Relaxed structures: Li2NiO2

One point defect at a time was put into Li2NiO2: Li vacancy; O vacancy. The perfect cell has 45 atoms. Its lattice was held, and the atoms relaxed.

A neutral Li vacancy in Li2NiO2 (Immm), 45-atom cell, spin-polarized, relaxed in r2SCAN:
{"group": "Imm2", "cell": {"a": 8.289, "b": 11.295, "c": 8.846}, "sites": [["Li", "2a", 0, 0, 0.3058], ["Li", "4c", 0.168, 0.5, 0.8052], ["Li", "4c", 0.176, 0.5, 0.1989], ["Li", "4d", 0, 0.3356, 0.3013], ["Li", "4d", 0, 0.3373, 0.701], ["Li", "8e", 0.1564, 0.16, 0.7945], ["Li", "8e", 0.1678, 0.1681, 0.1983], ["Ni", "2a", 0, 0, 0.0024], ["Ni", "4c", 0.1664, 0.5, 0.5044], ["Ni", "4d", 0, 0.3332, 0.0002], ["Ni", "8e", 0.1659, 0.1705, 0.4983], ["O", "2b", 0, 0.5, 0.3608], ["O", "2b", 0, 0.5, 0.6471], ["O", "4c", 0.1664, 0, 0.1463], ["O", "4c", 0.1696, 0, 0.8658], ["O", "4d", 0, 0.1695, 0.3552], ["O", "4d", 0, 0.1794, 0.6352], ["O", "8e", 0.1662, 0.3322, 0.8582], ["O", "8e", 0.1677, 0.3339, 0.1416]]}

A neutral Li vacancy in Li2NiO2 (Immm), 45-atom cell, spin-polarized, relaxed in PBEsol:
{"group": "Imm2", "cell": {"a": 8.288, "b": 11.372, "c": 8.742}, "sites": [["Li", "2a", 0, 0, 0.3111], ["Li", "4c", 0.1678, 0.5, 0.8093], ["Li", "4c", 0.177, 0.5, 0.1943], ["Li", "4d", 0, 0.3356, 0.3056], ["Li", "4d", 0, 0.3373, 0.6963], ["Li", "8e", 0.1569, 0.1606, 0.7984], ["Li", "8e", 0.1675, 0.1679, 0.1939], ["Ni", "2a", 0, 0, 0.0025], ["Ni", "4c", 0.1664, 0.5, 0.5045], ["Ni", "4d", 0, 0.3332, 0], ["Ni", "8e", 0.166, 0.1706, 0.4982], ["O", "2b", 0, 0.5, 0.3606], ["O", "2b", 0, 0.5, 0.6476], ["O", "4c", 0.1663, 0, 0.1467], ["O", "4c", 0.1694, 0, 0.8654], ["O", "4d", 0, 0.1696, 0.3547], ["O", "4d", 0, 0.1787, 0.6357], ["O", "8e", 0.1661, 0.3321, 0.8577], ["O", "8e", 0.1676, 0.3339, 0.1417]]}

A neutral O vacancy in Li2NiO2 (Immm), 45-atom cell, relaxed in r2SCAN:
{"group": "Imm2", "cell": {"a": 8.289, "b": 11.295, "c": 8.846}, "sites": [["Li", "2b", 0, 0.5, 0.2983], ["Li", "2b", 0, 0.5, 0.6999], ["Li", "4c", 0.1694, 0, 0.2009], ["Li", "4c", 0.1845, 0, 0.812], ["Li", "4d", 0, 0.1676, 0.3032], ["Li", "4d", 0, 0.1701, 0.6937], ["Li", "8e", 0.1666, 0.3343, 0.8039], ["Li", "8e", 0.168, 0.3333, 0.1936], ["Ni", "2b", 0, 0.5, 0.0026], ["Ni", "4c", 0.1559, 0, 0.5024], ["Ni", "4d", 0, 0.1654, 0.9992], ["Ni", "8e", 0.1668, 0.334, 0.4985], ["O", "2a", 0, 0, 0.3607], ["O", "4c", 0.1647, 0.5, 0.8588], ["O", "4c", 0.1706, 0.5, 0.1449], ["O", "4d", 0, 0.3338, 0.356], ["O", "4d", 0, 0.3344, 0.6407], ["O", "8e", 0.1653, 0.1658, 0.8553], ["O", "8e", 0.1668, 0.1656, 0.1417]]}

A neutral O vacancy in Li2NiO2 (Immm), 45-atom cell, relaxed in PBEsol:
{"group": "Imm2", "cell": {"a": 8.288, "b": 11.372, "c": 8.742}, "sites": [["Li", "2a", 0, 0, 0.3021], ["Li", "2a", 0, 0, 0.6956], ["Li", "4c", 0.1698, 0.5, 0.1968], ["Li", "4c", 0.1838, 0.5, 0.8146], ["Li", "4d", 0, 0.3299, 0.6899], ["Li", "4d", 0, 0.332, 0.3075], ["Li", "8e", 0.1666, 0.1659, 0.8083], ["Li", "8e", 0.1681, 0.1666, 0.1894], ["Ni", "2a", 0, 0, 0.003], ["Ni", "4c", 0.1558, 0.5, 0.5021], ["Ni", "4d", 0, 0.3347, 0.9993], ["Ni", "8e", 0.1669, 0.1661, 0.4985], ["O", "2b", 0, 0.5, 0.361], ["O", "4c", 0.1645, 0, 0.8588], ["O", "4c", 0.1706, 0, 0.1452], ["O", "4d", 0, 0.1656, 0.641], ["O", "4d", 0, 0.1661, 0.3558], ["O", "8e", 0.1652, 0.3343, 0.855], ["O", "8e", 0.1668, 0.3345, 0.1422]]}
